Relaxed structures: Ge3Si3N8

Biaxial strain was applied to Ge3Si3N8 in the (001) plane. Positive strain is tensile. Indices refer to the conventional cell of the ordered crystal (C2). On the cubic axes of the simpler crystal in which Si and Ge aren't told apart, (001) is of the type {110}. The atoms and the rest of the lattice relaxed, so that the only stress is the imposed one.

Ge3Si3N8 (C2), -3% biaxial strain in the (001) plane, relaxed in PBEsol (VASP):
{"group": "C2", "cell": {"a": 9.084, "b": 6.439, "c": 6.531, "beta": 132.99}, "sites": [["Ge", "2a", 0, 0.138, 0], ["Ge", "4c", 0.1216, 0.7459, 0.879], ["N", "4c", 0.0341, 0.5151, 0.3134], ["N", "4c", 0.0353, 0.9769, 0.2595], ["N", "4c", 0.2174, 0.2209, 0.7377], ["N", "4c", 0.2295, 0.2873, 0.2071], ["Si", "2b", 0, 0.3686, 0.5], ["Si", "4c", 0.244, 0.0006, 0.6131]]}

Ge3Si3N8 (C2), -1.5% biaxial strain in the (001) plane, relaxed in PBEsol (VASP):
{"group": "C2", "cell": {"a": 9.225, "b": 6.538, "c": 6.554, "beta": 133.73}, "sites": [["Ge", "2a", 0, 0.1358, 0], ["Ge", "4c", 0.1212, 0.7468, 0.875], ["N", "4c", 0.0352, 0.5169, 0.3168], ["N", "4c", 0.036, 0.975, 0.2598], ["N", "4c", 0.2168, 0.2189, 0.7381], ["N", "4c", 0.227, 0.2891, 0.2041], ["Si", "2b", 0, 0.3678, 0.5], ["Si", "4c", 0.2467, 0.0014, 0.6166]]}

Ge3Si3N8 (C2), +1.5% biaxial strain in the (001) plane, relaxed in PBEsol (VASP):
{"group": "C2", "cell": {"a": 9.306, "b": 6.737, "c": 6.599, "beta": 133.93}, "sites": [["Ge", "2a", 0, 0.8669, 0], ["Ge", "4c", 0.1201, 0.2518, 0.3719], ["N", "4c", 0.0364, 0.0281, 0.8134], ["N", "4c", 0.038, 0.4798, 0.7522], ["N", "4c", 0.2155, 0.7845, 0.6929], ["N", "4c", 0.2229, 0.7078, 0.2472], ["Si", "2b", 0, 0.6333, 0.5], ["Si", "4c", 0.2493, 0.4978, 0.121]]}

Ge3Si3N8 (C2), +3% biaxial strain in the (001) plane, relaxed in PBEsol (VASP):
{"group": "C2", "cell": {"a": 9.224, "b": 6.837, "c": 6.622, "beta": 133.26}, "sites": [["Ge", "2a", 0, 0.8678, 0], ["Ge", "4c", 0.1193, 0.2514, 0.3734], ["N", "4c", 0.0362, 0.0293, 0.8135], ["N", "4c", 0.0395, 0.4785, 0.7518], ["N", "4c", 0.215, 0.786, 0.6921], ["N", "4c", 0.2211, 0.7065, 0.2464], ["Si", "2b", 0, 0.6336, 0.5], ["Si", "4c", 0.2478, 0.4977, 0.1204]]}

Ge3Si3N8 (C2), +3% biaxial strain in the (001) plane, other dimensions held, relaxed in PBEsol (VASP):
{"group": "C2", "cell": {"a": 9.389, "b": 6.837, "c": 6.674, "beta": 133.73}, "sites": [["Ge", "2a", 0, 0.8672, 0], ["Ge", "4c", 0.12, 0.2516, 0.3724], ["N", "4c", 0.038, 0.0298, 0.8164], ["N", "4c", 0.0399, 0.4782, 0.7523], ["N", "4c", 0.2138, 0.7863, 0.6898], ["N", "4c", 0.2209, 0.706, 0.2468], ["Si", "2b", 0, 0.6331, 0.5], ["Si", "4c", 0.2492, 0.498, 0.1211]]}
